Relaxed structures from a DFT study of interstitial C in CaF2 (Fm-3m)

They can include metastable forms and reference structures, such as a clean host or a free molecule. Learned potentials proposed many of the starting structures, and made any amorphous part.

A periodic cell (CCa20F40, charge +2), relaxed in r2SCAN:
61
Lattice="-2.7192 5.4383 8.1575 8.1575 5.4383 2.7192 -8.1575 5.4383 -2.7192" pbc="T T T"
F -6.997 6.701 -1.36
F -4.19 6.821 -1.392
Ca -2.571 2.693 0.035
Ca -5.37 5.327 0.051
Ca -2.782 8.085 0.068
Ca -0.237 10.604 0.071
C 0.613 2.268 0.427
F 1.389 3.381 0.978
F -6.823 6.782 1.267
F -3.952 4.058 1.35
F 4.084 4.196 1.378
F 1.409 6.582 1.36
F -4.101 6.735 1.369
F -1.34 6.768 1.421
F -1.453 9.372 1.446
F -4.118 9.49 1.381
F 1.321 9.459 1.378
F -1.235 4.109 1.455
Ca -5.455 8.122 2.683
Ca -2.69 5.448 2.769
Ca 2.853 5.53 2.785
Ca 0.012 8.096 2.781
Ca -2.787 10.808 2.804
Ca -0.237 2.646 2.914
F 1.343 4.052 3.845
F -6.808 9.483 4.02
F 1.422 6.78 4.07
F 4.154 6.8 4.1
F -4.034 6.859 4.05
F -4.132 9.497 4.106
F -1.338 9.497 4.094
F 1.393 9.485 4.063
F -9.548 9.737 4.111
F -4.139 12.24 4.119
F -1.391 4.059 4.172
F 6.717 6.629 4.215
F -1.466 12.186 4.193
F -1.32 6.787 4.314
Ca 0.106 5.335 5.349
Ca -2.74 8.243 5.414
Ca 2.842 8.169 5.362
Ca -5.463 10.828 5.438
Ca 0.025 10.914 5.405
Ca -2.789 13.597 5.49
F 1.59 9.671 6.641
F 1.358 6.764 6.69
F -3.917 6.715 6.779
F -6.777 9.517 6.8
F -4.044 9.513 6.809
F 4.133 9.537 6.819
F -1.224 9.611 6.794
F -4.172 12.207 6.828
F -1.397 12.348 6.842
F 1.347 12.262 6.785
F -1.356 7.231 7.437
Ca 0.579 8.348 7.969
Ca -2.76 10.935 8.099
Ca 2.808 10.994 8.127
Ca 0.019 13.597 8.175
F 3.951 9.428 9.527
F 1.463 12.298 9.53

A periodic cell (CCa20F40, charge +4), relaxed in r2SCAN:
61
Lattice="-2.7192 5.4383 8.1575 8.1575 5.4383 2.7192 -8.1575 5.4383 -2.7192" pbc="T T T"
F -6.814 6.574 -1.36
F -4.097 6.709 -1.289
Ca -5.449 5.279 -0.067
Ca -2.718 2.606 -0.006
Ca -2.717 8.067 0.001
Ca 0.013 5.284 0.061
F 1.34 9.353 0.957
F -4.082 3.993 1.265
F -4.063 6.633 1.298
F -1.339 6.708 1.289
F 1.378 6.575 1.355
F 4.149 6.633 1.421
F -6.851 7.008 1.381
F -4.266 9.363 1.388
F -1.441 9.45 1.357
F -1.342 3.941 1.512
F 1.386 3.913 1.765
Ca 0.03 8.112 2.412
Ca -0.081 2.381 2.543
Ca -2.675 5.419 2.607
Ca -5.276 7.829 2.701
Ca -2.781 10.674 2.748
Ca 2.813 5.435 2.754
F -7.438 8.97 3.455
F 1.579 7.192 3.928
F 1.044 9.675 3.872
F -4.023 6.573 4.045
F 6.731 6.632 4.013
F -1.295 6.729 4.005
F -1.454 12.135 4.016
F 4.179 6.647 4.124
F -4.443 9.365 4.119
F -4.129 12.013 4.107
F -1.498 9.361 4.329
F -0.806 3.657 4.592
F 0.804 5.091 4.699
C -0.018 4.372 5.421
Ca 0.003 7.844 5.439
Ca -3.057 8.064 5.426
Ca 3.057 8.065 5.443
Ca 0.001 11.014 5.437
Ca -5.477 10.863 5.548
Ca -2.88 13.269 5.451
F -0.793 5.067 6.217
F 1.499 9.35 6.551
F -6.814 9.38 6.631
F -4.173 6.646 6.749
F 4.435 9.364 6.754
F -1.311 12.444 6.771
F 1.298 6.727 6.876
F -1.574 7.193 6.942
F -4.071 9.434 6.884
F -4.093 12.076 6.858
F 1.461 12.124 6.862
F -1.036 9.68 7.011
Ca 2.787 10.67 8.125
Ca 0.083 13.257 8.324
Ca -0.025 8.112 8.462
F 4.274 9.363 9.487
F 1.448 9.451 9.52
Ca 5.35 10.871 10.838

A periodic cell (CCa20F40, atomic moments summing to 1.2 μB), relaxed in r2SCAN:
61
Lattice="-2.7192 5.4383 8.1575 8.1575 5.4383 2.7192 -8.1575 5.4383 -2.7192" pbc="T T T"
F -4.045 6.807 -1.348
F -6.679 6.683 -1.239
Ca -2.786 2.801 -0.081
Ca -0.022 5.391 0.032
Ca -2.701 8.156 -0.004
Ca -5.411 5.413 0.05
C -0.302 2.409 0.311
F -1.195 1.512 1.225
F 1.366 9.461 1.346
F -4.094 4.061 1.371
F 1.454 4.139 1.443
F 4.102 4.073 1.367
F -6.79 6.812 1.42
F -4.073 6.794 1.373
F 1.344 6.78 1.355
F 4.052 6.819 1.354
F -1.364 6.876 1.373
F -4.054 9.503 1.377
F -1.34 9.634 1.361
F -1.45 4.229 1.472
Ca 2.784 5.47 2.734
Ca 0.003 8.161 2.721
Ca 0.107 2.803 2.804
Ca -2.735 5.485 2.776
Ca -5.419 8.142 2.754
Ca -2.738 10.82 2.771
F -9.472 9.456 4.042
F -1.338 12.225 3.975
F -1.325 4.074 4.116
F 1.435 4.109 4.119
F -4.09 6.8 4.092
F -1.338 6.799 4.095
F 1.416 6.812 4.068
F 4.209 6.798 4.085
F -6.786 9.495 4.088
F -4.075 9.503 4.091
F -1.379 9.485 4.109
F 1.353 9.515 4.083
F -4.074 12.218 4.074
Ca 0.054 5.432 5.422
Ca 2.734 8.148 5.443
Ca -10.785 10.777 5.353
Ca -5.46 10.905 5.428
Ca -0.012 10.852 5.433
Ca -2.701 13.552 5.416
Ca -2.743 8.114 5.523
F -4.19 6.648 6.698
F -1.279 6.711 6.745
F -4.152 9.569 6.732
F 1.371 6.798 6.793
F -6.843 9.541 6.773
F -1.363 9.502 6.815
F 1.33 9.468 6.783
F 4.085 9.498 6.796
F -4.059 12.217 6.805
F -1.365 12.193 6.766
F 1.353 12.198 6.805
Ca 2.679 10.807 8.124
Ca -0.013 13.553 8.139
Ca -0.047 8.123 8.196
F 4.118 9.447 9.5

A periodic cell (CCa20F40, charge -2, atomic moments summing to 1.1 μB), relaxed in r2SCAN:
61
Lattice="-2.7192 5.4383 8.1575 8.1575 5.4383 2.7192 -8.1575 5.4383 -2.7192" pbc="T T T"
C -6.904 6.624 -1.461
Ca -2.786 2.711 -0.021
Ca -5.459 5.553 -0.017
F -5.399 8.16 0.042
Ca -2.869 8.155 -0.003
F -1.386 4.054 1.336
F 1.267 4.143 1.272
F 1.35 6.734 1.345
F -1.367 6.786 1.288
F 1.331 9.356 1.315
F -1.402 9.476 1.335
F -4.105 4.047 1.351
F -3.983 6.697 1.446
F 4.045 6.788 1.363
F -3.999 9.615 1.441
F -6.863 6.732 1.557
Ca -5.436 8.159 2.575
Ca 0.091 2.666 2.729
Ca 2.685 5.29 2.699
Ca -2.694 5.372 2.704
Ca -0.01 8.136 2.669
Ca -2.696 10.909 2.721
F -4.088 6.79 4.047
F -1.389 6.786 3.984
F 6.595 6.804 4.029
F -9.542 9.464 4.044
F 1.333 9.5 4.045
F -4.102 12.233 4.039
F -1.397 4.058 4.089
F 1.3 6.792 4.055
F 3.97 6.782 4.051
F -6.806 9.486 4.059
F -4.087 9.503 4.051
F -1.379 9.498 4.058
F -1.376 12.222 4.093
F 1.26 4.16 4.157
Ca -2.755 8.146 5.394
Ca 2.673 8.142 5.388
Ca -5.441 10.83 5.382
Ca -2.738 13.565 5.419
Ca -0.052 5.449 5.452
Ca -0.03 10.819 5.458
F -1.449 6.78 6.601
F -6.606 12.181 6.719
F -4.034 12.192 6.736
F -4.135 6.782 6.754
F 1.34 6.783 6.763
F -6.82 9.516 6.777
F -4.112 9.481 6.767
F -1.393 9.48 6.77
F 1.359 9.501 6.752
F 4.064 9.495 6.768
F -1.356 12.21 6.79
F 1.354 12.23 6.834
Ca -2.758 10.861 8.118
Ca 2.718 10.89 8.096
Ca 0.002 8.108 8.247
Ca -0.005 13.575 8.156
F 1.422 9.609 9.414
F 4.027 9.444 9.46
Ca 5.36 10.801 10.816

A periodic cell (CCa20F40, charge -4), relaxed in r2SCAN:
61
Lattice="-2.7192 5.4383 8.1575 8.1575 5.4383 2.7192 -8.1575 5.4383 -2.7192" pbc="T T T"
C -6.931 6.652 -1.497
Ca -5.579 5.586 -0.145
Ca -2.788 2.717 -0.017
Ca -2.907 8.205 0.022
F -5.246 8.32 0.185
F -1.355 6.797 1.227
F -1.399 4.1 1.307
F 1.307 4.226 1.304
F 1.338 9.199 1.313
F -4.089 4.018 1.381
F 1.356 6.706 1.362
F 4.046 6.802 1.358
F -1.421 9.464 1.355
F -3.955 6.707 1.469
F -3.958 9.707 1.541
F -6.824 6.736 1.588
Ca -5.418 8.171 2.536
Ca 0.157 2.567 2.566
Ca 2.694 5.274 2.721
Ca -2.704 5.361 2.682
Ca -0.024 8.134 2.656
Ca -2.638 10.912 2.784
F -1.426 6.797 3.901
F 3.877 6.813 4.024
F -9.515 9.416 4.021
F -4.093 12.247 4.021
F -1.437 4.088 4.097
F -4.102 6.792 4.057
F 1.247 6.791 4.066
F 6.436 6.852 4.104
F -6.774 9.464 4.051
F -4.083 9.514 4.098
F -1.384 9.476 4.091
F 1.31 9.464 4.058
F 1.249 4.162 4.166
F -1.371 12.218 4.163
Ca -0.048 5.412 5.449
Ca -2.774 8.132 5.425
Ca 2.651 8.147 5.384
Ca 0.003 10.823 5.447
Ca -5.47 10.852 5.393
Ca -2.724 13.575 5.423
F -1.441 6.751 6.444
F -4.175 6.773 6.74
F 1.369 6.759 6.739
F -1.404 9.505 6.737
F 1.382 9.524 6.732
F -3.966 12.129 6.677
F -6.544 12.217 6.746
F -6.792 9.5 6.759
F -4.129 9.478 6.763
F 4.06 9.496 6.767
F -1.325 12.197 6.813
F 1.366 12.224 6.85
Ca -2.733 10.834 8.123
Ca 2.716 10.868 8.104
Ca -2.732 16.284 8.145
Ca 0.007 13.573 8.154
Ca -0.147 8.005 8.314
F 4.004 9.385 9.434
F 1.426 9.65 9.417

A periodic cell (CCa20F40, charge -3, atomic moments summing to 0.6 μB), relaxed in r2SCAN:
61
Lattice="-2.7192 5.4383 8.1575 8.1575 5.4383 2.7192 -8.1575 5.4383 -2.7192" pbc="T T T"
C -6.925 6.665 -1.488
Ca -5.524 5.553 -0.088
Ca -2.778 2.708 -0.016
Ca -2.879 8.173 -0.003
Ca -0.008 10.869 0.006
F -5.362 8.201 0.073
F -1.395 4.081 1.317
F 1.295 4.231 1.295
F 1.355 6.733 1.35
F -1.366 6.79 1.267
F 1.347 9.262 1.327
F -1.407 9.476 1.35
F -4.098 4.019 1.368
F -3.976 6.695 1.446
F 4.05 6.789 1.368
F -3.988 9.627 1.47
F -6.854 6.73 1.571
Ca -5.436 8.149 2.546
Ca 0.114 2.625 2.626
Ca 2.694 5.284 2.71
Ca -2.706 5.368 2.691
Ca -0.018 8.135 2.663
Ca -2.688 10.9 2.744
F -1.405 6.784 3.944
F -4.094 6.786 4.05
F -9.52 9.452 4.039
F -4.1 12.238 4.043
F -1.416 4.066 4.081
F 1.281 6.789 4.055
F 3.929 6.779 4.056
F 6.508 6.819 4.078
F -6.788 9.471 4.052
F -4.09 9.502 4.067
F -1.386 9.485 4.074
F 1.319 9.477 4.059
F -1.386 12.216 4.122
F 1.259 4.156 4.156
Ca -0.046 5.426 5.44
Ca -2.76 8.134 5.412
Ca 2.659 8.141 5.394
Ca -5.459 10.843 5.386
Ca -0.017 10.823 5.449
Ca -2.726 13.581 5.429
F -1.417 6.775 6.515
F -4.146 6.789 6.749
F 1.353 6.768 6.749
F 1.363 9.509 6.749
F -6.575 12.194 6.728
F -4.009 12.185 6.721
F -6.798 9.5 6.769
F -4.118 9.492 6.759
F -1.402 9.501 6.753
F 4.059 9.493 6.774
F -1.343 12.209 6.796
F 1.363 12.222 6.846
Ca -2.747 10.857 8.12
Ca 2.722 10.876 8.113
Ca 0.002 13.573 8.156
Ca -0.089 8.067 8.275
F 1.429 9.619 9.419
F 4.043 9.448 9.469

A periodic cell (CCa20F40, charge -1, atomic moments summing to 0.6 μB), relaxed in r2SCAN:
61
Lattice="-2.7192 5.4383 8.1575 8.1575 5.4383 2.7192 -8.1575 5.4383 -2.7192" pbc="T T T"
C -6.788 6.804 -1.321
F -5.889 7.707 -0.468
Ca 0.018 0.017 0.011
Ca -2.743 2.699 -0.015
Ca -5.449 5.385 0.037
Ca -2.749 8.139 -0.034
F -1.399 4.072 1.345
F 1.282 4.224 1.286
F -1.384 6.788 1.31
F 1.34 6.815 1.336
F 1.359 9.435 1.341
F -4.103 9.49 1.333
F -1.386 9.504 1.336
F -4.091 4.03 1.37
F -4.068 6.755 1.372
F 4.061 6.773 1.381
F -6.848 6.739 1.577
Ca -2.729 5.418 2.701
Ca 2.675 5.393 2.683
Ca -5.463 8.131 2.693
Ca -0.02 8.152 2.678
Ca -2.738 10.861 2.683
Ca -0.06 2.704 2.767
F -1.381 6.793 3.992
F 1.323 6.777 4.045
F -4.083 9.49 4.036
F -1.407 4.088 4.091
F 1.318 4.082 4.092
F -4.09 6.776 4.061
F 4.01 6.759 4.066
F 6.667 6.801 4.057
F -9.518 9.5 4.069
F -6.804 9.502 4.06
F -1.381 9.507 4.053
F 1.335 9.466 4.072
F -4.094 12.218 4.056
F -1.412 12.216 4.084
Ca -0.02 5.43 5.417
Ca -2.736 8.141 5.402
Ca 2.702 8.124 5.418
Ca -5.432 10.836 5.396
Ca -2.73 13.596 5.434
Ca -0.036 10.84 5.451
F -1.384 6.787 6.623
F -6.614 12.166 6.736
F -4.092 6.799 6.781
F 1.358 6.778 6.75
F -6.803 9.483 6.793
F -4.097 9.502 6.768
F -1.388 9.495 6.764
F 1.379 9.525 6.752
F 4.061 9.495 6.788
F -4.033 12.236 6.754
F -1.352 12.228 6.784
F 1.362 12.23 6.876
Ca 0.023 8.154 8.107
Ca -2.752 10.881 8.121
Ca 2.722 10.872 8.156
Ca -0.006 13.585 8.154
F 1.379 9.528 9.472
F 4.078 9.51 9.507

A periodic cell (CCa20F40, charge +1, atomic moments summing to 0.7 μB), relaxed in r2SCAN:
61
Lattice="-2.7192 5.4383 8.1575 8.1575 5.4383 2.7192 -8.1575 5.4383 -2.7192" pbc="T T T"
F -6.827 6.811 -1.597
F -4.058 4.062 -1.326
F -4.16 6.823 -1.336
Ca -2.635 2.669 0.011
Ca 0.05 5.385 0.029
Ca -0.223 10.598 0.03
Ca -5.37 5.341 0.056
Ca -2.747 8.057 0.055
F -6.786 6.782 1.199
F -4.022 4.037 1.383
F -1.338 4.049 1.395
F 4.188 4.166 1.415
F -4.08 6.734 1.395
F -1.327 6.731 1.439
F 1.381 6.813 1.39
F -1.438 9.373 1.427
F -4.094 9.489 1.376
F 1.321 9.552 1.399
F 1.476 4.105 1.456
Ca -5.441 8.146 2.704
Ca -0.044 2.766 2.773
Ca -2.693 5.421 2.767
Ca 2.77 5.475 2.757
Ca 0.01 8.107 2.788
Ca -2.753 10.849 2.765
F -1.341 4.079 4.125
F 1.355 4.065 4.119
F -4.05 6.831 4.06
F 1.389 6.764 4.12
F 4.12 6.792 4.099
F -6.8 9.525 4.113
F -4.119 9.52 4.096
F -1.363 9.521 4.075
F 1.388 9.482 4.098
F -9.553 9.557 4.104
F -4.106 12.219 4.117
F -1.37 12.253 4.102
F 6.796 6.665 4.164
F -1.341 6.795 4.259
Ca 2.767 8.143 5.445
Ca -2.758 8.226 5.41
Ca 0.024 10.916 5.384
Ca 0.054 5.39 5.461
Ca -5.463 10.876 5.478
Ca -2.727 13.55 5.468
F -1.237 9.553 6.736
F 1.469 9.603 6.747
F 1.359 12.263 6.749
F -4.058 6.691 6.75
F 1.317 6.851 6.822
F -4.063 9.499 6.802
F 4.124 9.509 6.819
F -1.352 12.242 6.825
F -4.094 12.168 6.859
F -1.387 6.81 7.051
Ca 2.761 10.922 8.116
C -2.071 7.532 8.175
Ca 0.259 8.402 8.168
Ca 0 13.598 8.174
F 4.013 9.381 9.502
F 1.39 12.26 9.502

A periodic cell (CCa20F40, charge +3, atomic moments summing to 0.7 μB), relaxed in r2SCAN:
61
Lattice="-2.7192 5.4383 8.1575 8.1575 5.4383 2.7192 -8.1575 5.4383 -2.7192" pbc="T T T"
F -6.843 6.659 -1.279
F -4.082 6.737 -1.313
Ca -2.704 2.659 -0.024
Ca -5.426 5.341 -0.038
Ca -0.004 5.354 0.004
Ca -2.692 8.066 -0.004
F 1.349 9.41 1.089
F -4.04 4.006 1.276
F -1.319 3.981 1.301
F -4.013 6.632 1.333
F 1.379 6.639 1.325
F -1.332 6.725 1.307
F 4.148 4.023 1.391
F 4.117 6.668 1.411
F -6.828 6.987 1.405
F -4.276 9.38 1.373
F -1.439 9.473 1.352
F 1.363 3.982 1.663
Ca -0.001 8.127 2.461
Ca -0.151 2.528 2.655
Ca -2.604 5.326 2.715
Ca 2.785 5.439 2.745
Ca 8.074 5.471 2.736
Ca -5.225 7.827 2.73
Ca -2.782 10.721 2.729
C -7.959 9.536 2.899
F -6.981 9.258 3.825
F 1.501 7.016 3.927
F -1.455 3.788 3.986
F -1.354 6.757 4.015
F -4.005 6.617 4.104
F 4.149 6.689 4.086
F 6.732 6.691 4.061
F -4.264 9.407 4.089
F 1.304 9.547 4.051
F -1.414 12.006 4.053
F -4.112 12.117 4.051
F -1.318 9.303 4.202
F 0.756 4.808 4.66
Ca -2.797 13.426 5.333
Ca 2.951 8.125 5.372
Ca 0.004 10.944 5.445
Ca 0.006 7.652 5.458
Ca -2.952 8.112 5.455
Ca -5.43 10.892 5.502
F -0.781 4.71 6.252
F 1.295 9.236 6.714
F -6.808 9.428 6.657
F 1.312 6.589 6.836
F -4.154 6.708 6.782
F 4.076 9.437 6.777
F -4.097 9.486 6.804
F -1.286 9.533 6.85
F -4.058 12.163 6.788
F -1.297 12.433 6.753
F 1.438 12.092 6.853
F -1.511 6.998 6.951
Ca 2.773 10.707 8.172
Ca 0.069 13.324 8.312
Ca -0.05 8.127 8.463
F 4.293 9.42 9.51

A periodic cell (CCa20F40, charge +2), relaxed in r2SCAN:
61
Lattice="-2.7192 5.4383 8.1575 8.1575 5.4383 2.7192 -8.1575 5.4383 -2.7192" pbc="T T T"
F -6.724 6.948 -1.398
Ca -5.353 5.479 -0.071
Ca -2.68 2.728 -0.015
Ca -2.786 8.371 -0.009
Ca -0.731 5.73 0.181
F 1.424 4.16 0.759
F -6.751 6.838 1.243
F -4.005 4.145 1.303
F 1.14 6.843 1.254
F -4.121 6.877 1.296
F -1.322 9.629 1.343
F 1.421 9.597 1.311
F -4.096 9.659 1.333
F -1.374 4.096 1.467
F -1.634 7.096 1.554
Ca -5.418 8.247 2.618
Ca 2.744 5.576 2.684
Ca 0 8.252 2.719
Ca -2.675 10.912 2.728
Ca -0.066 2.679 2.773
Ca -2.821 5.52 2.781
F 1.355 4.127 3.82
F 1.37 6.844 4.003
F 4.133 6.841 4.021
F -4.021 9.525 4.032
F 1.478 9.528 3.969
F -6.785 9.561 3.987
F -4.011 12.281 4.016
F -1.39 4.129 4.059
F -1.351 6.83 4.093
F 6.836 6.833 4.123
F -4.138 6.856 4.06
F -9.526 9.304 4.055
F -1.299 9.582 4.139
F -1.306 12.284 4.351
Ca 0.027 5.437 5.343
Ca 2.792 8.161 5.339
Ca -5.351 10.863 5.33
Ca 0.273 10.872 5.254
Ca -2.831 13.765 5.331
Ca -2.757 8.115 5.362
F 1.485 6.729 6.673
F -1.121 9.32 6.727
F 1.437 9.446 6.703
F -6.701 9.548 6.739
F 4.017 9.594 6.745
F 1.379 12.372 6.65
F -4.062 12.451 6.716
F -1.281 6.74 6.77
F -4.056 6.859 6.787
F -4.011 9.586 6.797
F -6.623 12.198 6.783
C -1.404 10.362 7.676
F -0.218 11.049 7.673
Ca -2.687 5.478 8.132
Ca 0.27 7.915 8.092
Ca 2.665 10.944 8.108
Ca 0.086 13.693 8.18
F 1.256 9.535 9.466
F 4.029 9.655 9.479
F 1.356 12.298 9.483

A periodic cell (CCa20F40, charge +2), relaxed in r2SCAN:
61
Lattice="-2.7192 5.4383 8.1575 8.1575 5.4383 2.7192 -8.1575 5.4383 -2.7192" pbc="T T T"
C -6.174 6.432 -1.763
F -4.083 4.11 -1.327
Ca -2.619 2.687 -0.008
Ca -0.076 5.512 -0.004
Ca -2.759 8.165 0.106
Ca -0.141 10.593 0.083
Ca -5.493 5.078 0.211
F 1.579 4.476 1.067
F -6.868 6.703 1.191
F -4.15 6.695 1.207
F -4.148 9.505 1.343
F 1.511 2.228 1.385
F -3.981 3.976 1.425
F -1.296 4.066 1.372
F 1.323 6.878 1.404
F -1.46 9.424 1.431
F -1.421 6.768 1.453
F 1.254 9.363 1.466
Ca -5.505 8.118 2.625
Ca 2.752 5.503 2.69
Ca -2.759 10.866 2.712
Ca -2.732 5.412 2.754
Ca -0.052 8.06 2.821
Ca -0.186 2.761 2.862
F 1.322 4.039 3.978
F -4.094 6.829 3.977
F 4.164 6.792 4.048
F -4.165 9.51 3.998
F -1.408 9.545 4.027
F 1.405 6.72 4.122
F 6.95 6.733 4.096
F -6.824 9.521 4.062
F -9.539 9.559 4.105
F -4.101 12.192 4.108
F -1.457 12.263 4.103
F -1.406 4.116 4.155
F 1.278 9.362 4.195
F -1.369 6.791 4.355
Ca -2.831 8.262 5.314
Ca 0.076 5.373 5.427
Ca 2.793 8.104 5.45
Ca -5.458 10.807 5.363
Ca -0.061 10.935 5.369
Ca -2.79 13.579 5.476
F -7.462 12.149 6.514
F -1.381 9.44 6.623
F 1.549 9.773 6.65
F 1.291 12.309 6.737
F -3.819 6.758 6.793
F 1.35 6.935 6.803
F -4.095 9.526 6.766
F 4.108 9.505 6.837
F -4.365 12.217 6.827
F -1.454 12.227 6.803
F -0.958 6.614 7.689
Ca 0.216 8.697 7.923
Ca 2.831 10.961 8.143
Ca -0.031 13.572 8.179
F 4.037 9.45 9.545
F 1.493 9.506 9.519
F 1.464 12.258 9.482

A periodic cell (CCa20F40, atomic moments summing to 1.2 μB), relaxed in r2SCAN:
61
Lattice="-2.7192 5.4383 8.1575 8.1575 5.4383 2.7192 -8.1575 5.4383 -2.7192" pbc="T T T"
Ca -8.147 5.448 -2.698
F -4.094 4.119 -1.358
F -6.804 6.837 -1.337
F -4.087 6.831 -1.332
Ca -2.734 2.784 -0.007
Ca -5.455 5.452 0.004
Ca -0.029 5.49 0.029
Ca -2.755 8.214 0.049
F -4.155 9.641 1.249
F -6.869 6.784 1.335
F -4.076 4.13 1.374
F -1.384 4.144 1.38
F 1.338 4.129 1.38
F 4.053 4.106 1.355
F -4.139 6.822 1.356
F 4.066 6.841 1.365
F -1.397 6.857 1.403
F 1.319 6.858 1.371
F 1.346 9.542 1.378
F -1.352 9.594 1.374
Ca -5.569 8.09 2.647
Ca -2.652 11.036 2.638
Ca -0.024 2.782 2.714
Ca 2.682 5.508 2.705
Ca -2.757 5.488 2.76
Ca -0.033 8.206 2.767
F -3.18 8.627 3.166
F 6.824 6.89 4.047
C -3.982 9.436 4
F -1.385 4.123 4.096
F 1.32 4.09 4.08
F -1.351 6.81 4.147
F 1.346 6.819 4.099
F 4.081 6.885 4.071
F -9.531 9.528 4.094
F -6.817 9.529 4.087
F 1.391 9.535 4.095
F -4.082 12.257 4.085
F -1.371 12.306 4.076
F -4.162 6.693 4.155
F -1.252 9.598 4.168
Ca 0.011 5.44 5.457
Ca 2.712 8.189 5.455
Ca -5.464 10.931 5.473
Ca -0.014 10.902 5.483
Ca -2.74 13.621 5.457
Ca -2.636 8.093 5.58
F -4.073 6.81 6.843
F 1.359 6.825 6.821
F 1.343 9.536 6.807
F 4.061 9.499 6.822
F -4.077 9.55 6.828
F -4.112 12.278 6.832
F -1.39 12.253 6.813
F 1.314 12.258 6.811
F -1.312 6.776 6.867
F -1.367 9.523 6.868
Ca 0.008 8.19 8.202
Ca 2.687 10.874 8.195
Ca -0.019 13.623 8.17
F 4.064 9.541 9.552

A periodic cell (CCa20F40, charge +2), relaxed in r2SCAN:
61
Lattice="-2.7192 5.4383 8.1575 8.1575 5.4383 2.7192 -8.1575 5.4383 -2.7192" pbc="T T T"
F -6.848 6.787 -1.345
F -4.225 6.953 -1.249
Ca -2.793 2.715 -0.057
Ca -5.489 5.467 0.011
Ca -2.72 8.183 0.071
Ca 0.017 10.762 0.098
F -1.386 4.11 1.091
F -4.163 4.106 1.313
F 1.332 4.122 1.298
F -1.308 6.799 1.312
F 1.443 6.77 1.267
F 1.449 9.469 1.347
F 4.111 4.099 1.395
F -6.774 6.79 1.373
F -4.047 6.806 1.381
F -4.059 9.588 1.462
F -1.332 9.552 1.658
Ca -2.716 5.391 2.634
Ca 0.141 8.023 2.594
Ca -2.761 11.139 2.567
Ca 0.016 2.738 2.652
Ca 2.749 5.431 2.679
Ca -5.424 8.101 2.668
F 1.411 4.02 4.012
F -1.353 4.08 3.969
F -1.231 6.803 4.006
F 1.413 6.758 4.02
F 4.036 6.884 3.978
F 6.784 6.867 4.004
F -3.393 9.066 4.016
F -9.459 9.426 3.996
F -6.643 9.585 4.027
F -1.279 12.224 3.981
F -4.021 6.699 4.111
F 1.07 9.52 4.06
C -3.85 10.033 4.992
F -2.651 10.673 5.182
Ca 0.084 5.332 5.353
Ca 2.64 8.258 5.371
Ca -5.822 11.256 5.391
Ca -2.728 13.574 5.396
Ca 0.055 10.981 5.508
Ca -2.505 7.569 5.597
F -3.938 9.24 6.24
F 3.977 6.926 6.667
F 1.206 6.985 6.652
F -1.338 9.298 6.66
F 4.088 9.522 6.793
F -6.71 9.633 6.762
F 1.347 9.6 6.816
F -4.188 12.142 6.783
F -1.333 12.236 6.786
F 1.424 12.287 6.791
F -4.061 6.684 6.882
F -1.224 6.515 6.951
Ca -2.662 10.932 8.106
Ca 0.08 13.624 8.107
Ca -0.039 8.227 8.19
Ca 2.737 10.831 8.175
F 1.391 12.262 9.458
F 4.124 9.434 9.606

A periodic cell (CCa20F40, charge +1, atomic moments summing to 0.7 μB), relaxed in r2SCAN:
61
Lattice="-2.7192 5.4383 8.1575 8.1575 5.4383 2.7192 -8.1575 5.4383 -2.7192" pbc="T T T"
F -4.138 4.175 -1.366
F -6.828 6.827 -1.29
F -4.098 6.862 -1.302
Ca -2.799 2.865 -0.032
Ca -5.509 5.468 0.027
Ca -0.046 5.463 -0.014
Ca -2.747 8.233 0.086
Ca 0.023 10.84 0.074
F 1.319 6.825 1.333
F 1.309 4.121 1.357
F 4.043 4.108 1.423
F -4.164 4.177 1.407
F -1.437 4.187 1.351
F -6.856 6.825 1.395
F -4.146 6.822 1.352
F -1.37 6.837 1.366
F 1.345 9.491 1.395
F -4.183 9.716 1.386
F -1.365 9.685 1.426
Ca -2.777 11.277 2.453
Ca -0.029 2.796 2.729
Ca 2.648 5.5 2.695
Ca -5.474 8.127 2.677
Ca -0.014 8.12 2.704
Ca -2.764 5.512 2.782
F -2.829 8.322 2.895
C -2.939 9.31 3.846
F 3.956 7.012 3.972
F 6.825 7.012 4.001
F -4.142 12.232 4.032
F -1.403 12.24 4.045
F -1.399 4.108 4.093
F 1.328 4.085 4.091
F 1.32 6.819 4.087
F -9.467 9.503 4.085
F -6.577 9.548 4.096
F -1.496 9.524 4.129
F 1.188 9.55 4.104
F -4.185 6.806 4.244
F -1.348 6.796 4.242
Ca -2.748 13.619 5.447
Ca 0.045 5.426 5.479
Ca 2.618 8.242 5.457
Ca -0.037 10.947 5.502
Ca -5.482 11.001 5.502
Ca -2.744 7.887 5.788
F -4.128 9.505 6.708
F 1.33 6.854 6.834
F -1.404 9.477 6.803
F 4.032 9.528 6.829
F 1.294 9.571 6.842
F -1.402 12.25 6.803
F -4.113 12.275 6.823
F 1.317 12.276 6.795
F -4.179 6.7 6.953
F -1.301 6.699 6.96
Ca -0.016 8.188 8.228
Ca 2.659 10.859 8.221
Ca 0.004 13.624 8.162
F 1.324 12.291 9.501
F 4.086 9.504 9.568
